Relaxed structures: SiGe

Biaxial strain was applied to SiGe in the (10-10) plane. Positive strain is tensile. The atoms and the rest of the lattice relaxed, so that the only stress is the imposed one.

SiGe (P-6m2), relaxed in PBE (GPAW):
{"group": "P-6m2", "cell": {"a": 3.952, "c": 13.06}, "sites": [["Ge", "2g", 0, 0, 0.4046], ["Ge", "2h", "1/3", "2/3", 0.337], ["Si", "2g", 0, 0, 0.0916], ["Si", "2h", "1/3", "2/3", 0.15]]}

SiGe (P-6m2), +0.8% biaxial strain in the (10-10) plane, relaxed in PBE (GPAW):
{"group": "Amm2", "cell": {"a": 13.164, "b": 3.984, "c": 6.821}, "sites": [["Ge", "4c", 0.3368, 0, 0.3339], ["Ge", "4c", 0.4047, 0, 0.9993], ["Si", "4c", 0.0914, 0, 0.9996], ["Si", "4c", 0.1501, 0, 0.3339]]}

SiGe (P-6m2), +1.6% biaxial strain in the (10-10) plane, relaxed in PBE (GPAW):
{"group": "Amm2", "cell": {"a": 13.269, "b": 4.015, "c": 6.792}, "sites": [["Ge", "4c", 0.3364, 0, 0.6652], ["Ge", "4c", 0.4048, 0, 0.0014], ["Si", "4c", 0.0911, 0, 0.0011], ["Si", "4c", 0.15, 0, 0.6656]]}

SiGe (P-6m2), +2.4% biaxial strain in the (10-10) plane, relaxed in PBE (GPAW):
{"group": "Amm2", "cell": {"a": 13.373, "b": 4.047, "c": 6.768}, "sites": [["Ge", "4c", 0.3361, 0, 0.6645], ["Ge", "4c", 0.4049, 0, 0.0021], ["Si", "4c", 0.0909, 0, 0.0016], ["Si", "4c", 0.15, 0, 0.6651]]}

SiGe (P-6m2), +2.4% biaxial strain in the (10-10) plane, other dimensions held, relaxed in PBE (GPAW):
{"group": "Amm2", "cell": {"a": 13.373, "b": 4.047, "c": 6.845}, "sites": [["Ge", "4c", 0.3364, 0, 0.6652], ["Ge", "4c", 0.4047, 0, 0.0014], ["Si", "4c", 0.0911, 0, 0.001], ["Si", "4c", 0.1499, 0, 0.6657]]}
